Relaxed structures: TiSiO4

The amount of N in strained TiSiO4 was varied, by putting it in place of one O atom (site 1 of 2) in cells of 36, 24 and 6 atoms. In each cell the atoms and the lattice normal to the strained plane relaxed.

TiSiO4 (C2), under +0.5% of biaxial strain in the (110) plane ({100} on the underlying cubic axes), relaxed in PBE (VASP):
{"group": "C2", "cell": {"a": 7.891, "b": 7.991, "c": 5.615, "beta": 134.65}, "sites": [["O", "4c", 0.0017, 0.8816, 0.2389], ["O", "4c", 0.2373, 0.1184, 0.2348], ["Si", "2a", 0, 0, 0], ["Ti", "2b", 0, 0.75, 0.5]]}

N substituting for O (site 1 of 2) in TiSiO4 (C2), under +0.5% of biaxial strain in the (110) plane ({100} on the underlying cubic axes), 4.17% N, spin-polarized, relaxed in PBE (VASP):
36
Lattice="0.0002 -5.6534 -7.9118 2.8234 8.473 -3.9506 8.4746 2.8268 3.9566" pbc="T T T"
O 4.172 2.889 -10.915
Ti 5.654 2.815 -9.87
O 5.651 4.237 -8.754
Si 5.667 5.629 -7.901
O 1.338 0.009 -6.96
O 4.312 0.03 -6.973
O 6.989 0.017 -6.975
O 7.002 5.672 -6.962
O 9.951 5.719 -6.961
O 4.341 5.695 -6.949
Ti 2.818 5.582 -5.971
Ti 2.83 -0.036 -5.93
Ti 8.479 0.029 -5.94
Ti 8.472 5.67 -5.91
O 2.85 -1.575 -4.974
O 2.802 4.018 -5.028
O 8.479 -1.439 -4.88
O 8.478 1.513 -4.9
O 8.493 4.179 -4.889
O 2.827 1.367 -4.791
N 2.821 7.065 -4.824
O 8.459 7.135 -4.85
Si 2.82 2.784 -3.97
Si 8.476 -2.771 -3.931
Si 8.48 2.841 -3.949
O 1.49 2.843 -3.019
O 4.163 2.866 -3.039
O 7.136 2.851 -3.02
O 7.121 8.524 -3.011
O 9.782 8.535 -3.01
Ti 5.641 2.836 -1.994
O 5.622 1.328 -0.991
O 5.653 6.941 -0.99
O 5.642 4.279 -0.9
Si 5.628 0.029 -0.006
Si 5.65 5.641 0.001

N substituting for O (site 1 of 2) in TiSiO4 (C2), under +0.5% of biaxial strain in the (110) plane ({100} on the underlying cubic axes), 6.25% N, spin-polarized, relaxed in PBE (VASP):
24
Lattice="-5.649 -5.6499 -0.0161 5.6507 -5.6498 -0.0026 -5.6403 0.0131 7.951" pbc="T T T"
Si 0.01 -11.25 0.016
Si -0.016 -5.66 0.001
O 1.337 -5.707 0.915
O -1.338 -5.665 0.959
O -4.312 -5.587 0.977
O 4.319 -5.621 0.968
Ti 2.804 -5.655 1.977
Ti -2.821 -5.641 2.003
O -2.926 -9.811 2.973
O -2.83 -7.139 3.019
O -2.795 -1.485 3.024
O -2.806 -4.164 3.057
Si -2.824 -8.491 3.94
Si -2.788 -2.814 3.975
O -1.454 -8.583 4.81
O -4.129 -8.452 4.927
O -4.118 -2.777 4.929
O -1.444 -2.818 4.902
Ti -5.623 -8.442 5.944
Ti -5.642 -2.87 5.91
O -5.6 -9.906 7.019
O -5.675 -6.953 6.97
O -5.666 -4.286 7.045
N -5.684 -1.323 6.969

N substituting for O (site 1 of 2) in TiSiO4 (C2), under +0.5% of biaxial strain in the (110) plane ({100} on the underlying cubic axes), 25% N, spin-polarized, relaxed in PBE (VASP):
6
Lattice="-2.8245 -2.8307 4.0793 -2.8245 -2.8189 -4.0696 2.8253 -2.8307 4.0792" pbc="T T T"
Si 0.001 -5.627 0.027
O -4.324 -5.631 0.979
O -1.327 -5.631 0.976
Ti -2.824 -5.704 2.015
N -2.823 -4.191 3.09
O -2.823 -7.128 3.157
